AuSbSSe (R3m)

The starting structure is that of PbS (R3m), with Pb replaced by equal parts of Au and Sb and half of the S replaced by Se in one ordered arrangement.

Method
PBEsol: plane-wave DFT (VASP), gave the structure
HSE06@PBE: hybrid DFT (GPAW), at the PBEsol geometry
MACE-MPA-0: machine-learned potential, relaxed for itself
LAK: meta-GGA DFT (VASP), relaxed for itself

Computing times, on virtual CPUs of a shared server
Method | k-points | One run
PBEsol (VASP) | 8×8×8 | not given
LAK (VASP) | 8×8×8 | not given
HSE06@PBE (GPAW) | 5×5×5 | 5.3 min on 2 CPUs
MACE-MPA-0 | n/a | under 1 s on 1 CPU
One run is the wall time to compute the 4-atom cell from scratch, at fixed geometry with those k-points, plus any analysis of its bands, orbitals and charges, which differs between methods.

A machine-learned potential finds that this structure, once disturbed, distorts and gains at least 34 meV per atom. The HSE06@PBE k-mesh misses a band edge, which was reached by a step of 0.27 eV along the PBEsol bands. The formation energy's elemental references include the S8 molecule. In LAK, the valence edge lies off the points of symmetry and was only roughly located, which at times puts the hole mass 10% or more off.

Structure
The crystal is trigonal, R3m (No. 160, hexagonal axes), with a = 4.148 Å, c = 22.598 Å. Its sites are S 3a (0, 0, 0.9749); Se 3a (0, 0, 0.1798); Sb 3a (0, 0, 0.5816); Au 3a (0, 0, 0.0745). Sb has 3 S at 2.75 and 3 Se at 2.85 Å.

Properties
Property | Method and value
Band gap (eV) | PBEsol gives 0.14, HSE06@PBE gives 0.72, LAK gives 0.52
Formation energy (eV/atom) | PBEsol gives −0.050, MACE-MPA-0 gives −0.098, LAK gives −0.178
Volume per atom (Å³) | PBEsol gives 28.06, MACE-MPA-0 gives 29.88, LAK gives 30.07
Bulk modulus (GPa) | MACE-MPA-0 gives 38
Harmonic-mean electron mass (m_e) | LAK gives 0.250
Harmonic-mean hole mass (m_e) | LAK gives 0.56
Shear modulus (GPa) | MACE-MPA-0 gives 6
Highest TO phonon at Γ (cm⁻¹) | PBEsol gives 378, MACE-MPA-0 gives 346

Stability
At 0 K, PBEsol finds no imaginary vibration at the zone centre, though MACE-MPA-0 finds it unstable, with imaginary vibration in a supercell of 16 atoms (down to 49i cm⁻¹).